Trigonal Mn3Ag2Cu from first principles

This crystal was derived from Co3Ag2Cu (P3m1; itself made from Co by substitution) by replacing Co by Mn.

How was it computed?
Structure relaxed by PBE in the program VASP. Relaxed separately: the machine-learned potential PET-OMat-S.

Computing times, on virtual CPUs of a shared server
Method | k-points | One run
PBE (VASP) | 14×14×1 | 4 min on 16 CPUs
PET-OMat-S | n/a | under 1 s on 1 CPU
One run is the wall time to compute the 12-atom cell from scratch, at fixed geometry with those k-points, plus any analysis of its bands, orbitals and charges, which differs between methods.

The formation energy's elemental references include antiferromagnetic fcc Mn. The spins were started parallel, and another order may lie lower.

Where are the atoms?
The crystal is trigonal, P3m1 (No. 156), with a = 2.796 Å, c = 26.470 Å. Its sites are Mn 1b (1/3, 2/3, 0.0352), 1b (1/3, 2/3, 0.3821), 1c (2/3, 1/3, 0.4618), 1c (2/3, 1/3, 0.6410), 1b (1/3, 2/3, 0.7120), 1c (2/3, 1/3, 0.7838); Cu 1b (1/3, 2/3, 0.2084), 1b (1/3, 2/3, 0.8610); Ag 1c (2/3, 1/3, 0.1239), 1c (2/3, 1/3, 0.2928), 1b (1/3, 2/3, 0.5515), 1c (2/3, 1/3, 0.9465).

What does the calculation predict?
Property | Method and value
Formation energy (eV/atom) | PET-OMat-S gives 0.261
Volume per atom (Å³) | PET-OMat-S gives 14.71
Bulk modulus (GPa) | PET-OMat-S gives 84

PBE in the program GPAW has no result, as it didn't converge within the allowed steps.

What is known of its stability?
At 0 K, PET-OMat-S finds no imaginary vibration in a supercell of 48 atoms. In PBE it is unstable against its elements.